Ni2AuIn3 (Cmmm)

The starting structure is that of NiIn (P6/mmm), with 1/3 of the Ni replaced by Au in one ordered arrangement.

PBE: plane-wave DFT (VASP), gave the structure
PET-OMat-S: machine-learned potential, relaxed for itself

Computing times, on virtual CPUs of a shared server
Method | k-points | One run
PBE (VASP) | 7×7×8 | 3.1 min on 1 CPU
PET-OMat-S | n/a | under 1 s on 1 CPU
One run is the wall time to compute the 6-atom cell from scratch, at fixed geometry with those k-points, plus any analysis of its bands, orbitals and charges, which differs between methods.

The density of states is a broadened average over interpolated bands, and can be 20% or more from the value at the Fermi level itself. The properties listed below are for a state with no moment on Ni. The k-mesh alone can make changes of about 3% in the density of states, so its trend here is hardly resolved.

The crystal is orthorhombic (Cmmm). Its primitive cell in extended XYZ format, in Å:
6
Lattice="-4.5867 2.8275 0 4.5867 2.8275 0 0 0 -4.4856" pbc="T T T"
Ni -2.293 1.414 0
Ni 2.293 1.414 0
In 1.8 2.827 -2.243
In -1.8 2.827 -2.243
In 0 0 0
Au 0 2.827 0

Formation energy (eV/atom): PBE gives −0.190, PET-OMat-S gives −0.182
Volume per atom (Å³): PBE gives 19.39, PET-OMat-S gives 19.28
Bulk modulus (GPa): PET-OMat-S gives 95
Density of states at E_F (states/eV per atom): PBE gives 0.52
Highest phonon at Γ (cm⁻¹): PBE gives 211, PET-OMat-S gives 211

It has no band gap in PBE, and the states at the Fermi level are mainly Ni d.

At 0 K, PBE finds no imaginary vibration at the zone centre.